Relaxed structures: HfZrNbN3

Biaxial strain was applied to HfZrNbN3 in the (0001) plane. Positive strain is tensile. The atoms and the rest of the lattice relaxed, so that the only stress is the imposed one.

HfZrNbN3 (P-3m1), -3% biaxial strain in the (0001) plane, relaxed in PBEsol (VASP):
{"group": "P-3m1", "cell": {"a": 3.073, "c": 15.918}, "sites": [["Hf", "1a", 0, 0, 0], ["Hf", "1b", 0, 0, 0.5], ["N", "2c", 0, 0, 0.2556], ["N", "2d", "1/3", "2/3", 0.4191], ["N", "2d", "1/3", "2/3", 0.9179], ["Nb", "2d", "1/3", "2/3", 0.6644], ["Zr", "2d", "1/3", "2/3", 0.1701]]}

HfZrNbN3 (P-3m1), -1.5% biaxial strain in the (0001) plane, relaxed in PBEsol (VASP):
{"group": "P-3m1", "cell": {"a": 3.12, "c": 15.682}, "sites": [["Hf", "1a", 0, 0, 0], ["Hf", "1b", 0, 0, 0.5], ["N", "2c", 0, 0, 0.2554], ["N", "2d", "1/3", "2/3", 0.4191], ["N", "2d", "1/3", "2/3", 0.9175], ["Nb", "2d", "1/3", "2/3", 0.6648], ["Zr", "2d", "1/3", "2/3", 0.1707]]}

HfZrNbN3 (P-3m1), +1.5% biaxial strain in the (0001) plane, relaxed in PBEsol (VASP):
{"group": "P-3m1", "cell": {"a": 3.215, "c": 15.25}, "sites": [["Hf", "1a", 0, 0, 0], ["Hf", "1b", 0, 0, 0.5], ["N", "2c", 0, 0, 0.2552], ["N", "2d", "1/3", "2/3", 0.4192], ["N", "2d", "1/3", "2/3", 0.917], ["Nb", "2d", "1/3", "2/3", 0.6652], ["Zr", "2d", "1/3", "2/3", 0.1714]]}

HfZrNbN3 (P-3m1), +3% biaxial strain in the (0001) plane, relaxed in PBEsol (VASP):
{"group": "P-3m1", "cell": {"a": 3.263, "c": 15.065}, "sites": [["Hf", "1a", 0, 0, 0], ["Hf", "1b", 0, 0, 0.5], ["N", "2c", 0, 0, 0.2554], ["N", "2d", "1/3", "2/3", 0.4192], ["N", "2d", "1/3", "2/3", 0.9169], ["Nb", "2d", "1/3", "2/3", 0.6653], ["Zr", "2d", "1/3", "2/3", 0.1718]]}

HfZrNbN3 (P-3m1), +3% biaxial strain in the (0001) plane, other dimensions held, relaxed in PBEsol (VASP):
{"group": "P-3m1", "cell": {"a": 3.263, "c": 15.45}, "sites": [["Hf", "1a", 0, 0, 0], ["Hf", "1b", 0, 0, 0.5], ["N", "2c", 0, 0, 0.2552], ["N", "2d", "1/3", "2/3", 0.4196], ["N", "2d", "1/3", "2/3", 0.9172], ["Nb", "2d", "1/3", "2/3", 0.6654], ["Zr", "2d", "1/3", "2/3", 0.1718]]}
